Relaxed structures: Mn3TeO6

A uniaxial stress strained Mn3TeO6 along [11-20]. Positive strain is tensile. The atoms and the rest of the lattice relaxed, so that the only stress is the imposed one.

Mn3TeO6 (R-3), -1% uniaxial strain along [11-20], spin-polarized, relaxed in PBEsol (VASP):
{"group": "P-1", "cell": {"a": 6.184, "b": 6.21, "c": 6.245, "alpha": 89.74, "beta": 89.51, "gamma": 89.62}, "sites": [["Mn", "2i", 0.0482, 0.5601, 0.2528], ["Mn", "2i", 0.252, 0.9518, 0.56], ["Mn", "2i", 0.439, 0.2536, 0.0457], ["O", "2i", 0.0458, 0.9134, 0.2987], ["O", "2i", 0.0863, 0.2999, 0.0437], ["O", "2i", 0.199, 0.5751, 0.5655], ["O", "2i", 0.3014, 0.9546, 0.9119], ["O", "2i", 0.4276, 0.563, 0.2009], ["O", "2i", 0.4339, 0.201, 0.4325], ["Te", "1a", 0, 0, 0], ["Te", "1h", 0.5, 0.5, 0.5]]}

Mn3TeO6 (R-3), -0.5% uniaxial strain along [11-20], spin-polarized, relaxed in PBEsol (VASP):
{"group": "P-1", "cell": {"a": 6.202, "b": 6.213, "c": 6.23, "alpha": 90.33, "beta": 90.43, "gamma": 90.01}, "sites": [["Mn", "2i", 0.0484, 0.5601, 0.7475], ["Mn", "2i", 0.2521, 0.9517, 0.4399], ["Mn", "2i", 0.4394, 0.2529, 0.9526], ["O", "2i", 0.0451, 0.9131, 0.7006], ["O", "2i", 0.0868, 0.3, 0.9559], ["O", "2i", 0.1997, 0.5729, 0.435], ["O", "2i", 0.3007, 0.9551, 0.0876], ["O", "2i", 0.4284, 0.564, 0.7994], ["O", "2i", 0.4347, 0.2007, 0.5696], ["Te", "1a", 0, 0, 0], ["Te", "1h", 0.5, 0.5, 0.5]]}

Mn3TeO6 (R-3), +0.5% uniaxial strain along [11-20], spin-polarized, relaxed in PBEsol (VASP):
{"group": "P-1", "cell": {"a": 6.206, "b": 6.223, "c": 6.234, "alpha": 90.78, "beta": 90.37, "gamma": 90.47}, "sites": [["Mn", "2i", 0.0498, 0.7484, 0.5597], ["Mn", "2i", 0.2519, 0.4399, 0.951], ["Mn", "2i", 0.4398, 0.9509, 0.2523], ["O", "2i", 0.0449, 0.7, 0.9123], ["O", "2i", 0.087, 0.956, 0.2994], ["O", "2i", 0.2, 0.4348, 0.5706], ["O", "2i", 0.3005, 0.0876, 0.9561], ["O", "2i", 0.4276, 0.8, 0.564], ["O", "2i", 0.4357, 0.5694, 0.2009], ["Te", "1a", 0, 0, 0], ["Te", "1h", 0.5, 0.5, 0.5]]}

Mn3TeO6 (R-3), +1% uniaxial strain along [11-20], spin-polarized, relaxed in PBEsol (VASP):
{"group": "P-1", "cell": {"a": 6.194, "b": 6.229, "c": 6.249, "alpha": 91.15, "beta": 90.33, "gamma": 90.54}, "sites": [["Mn", "2i", 0.051, 0.749, 0.5592], ["Mn", "2i", 0.2516, 0.4399, 0.9509], ["Mn", "2i", 0.4398, 0.9506, 0.2523], ["O", "2i", 0.0453, 0.7, 0.9118], ["O", "2i", 0.0868, 0.9565, 0.2987], ["O", "2i", 0.1997, 0.4343, 0.5701], ["O", "2i", 0.301, 0.0881, 0.9565], ["O", "2i", 0.4262, 0.8002, 0.5634], ["O", "2i", 0.4361, 0.5677, 0.2015], ["Te", "1a", 0, 0, 0], ["Te", "1h", 0.5, 0.5, 0.5]]}

Mn3TeO6 (R-3), +1% uniaxial strain along [11-20], other dimensions held, spin-polarized, relaxed in PBEsol (VASP):
{"group": "P-1", "cell": {"a": 6.218, "b": 6.25, "c": 6.25, "alpha": 90.95, "beta": 90.38, "gamma": 90.38}, "sites": [["Mn", "2i", 0.0496, 0.7485, 0.5591], ["Mn", "2i", 0.2517, 0.4398, 0.9516], ["Mn", "2i", 0.4402, 0.9514, 0.2525], ["O", "2i", 0.0449, 0.7004, 0.9126], ["O", "2i", 0.0868, 0.9566, 0.2991], ["O", "2i", 0.1999, 0.4365, 0.5691], ["O", "2i", 0.3004, 0.0872, 0.9563], ["O", "2i", 0.4283, 0.8, 0.5624], ["O", "2i", 0.4374, 0.5677, 0.2009], ["Te", "1a", 0, 0, 0], ["Te", "1h", 0.5, 0.5, 0.5]]}
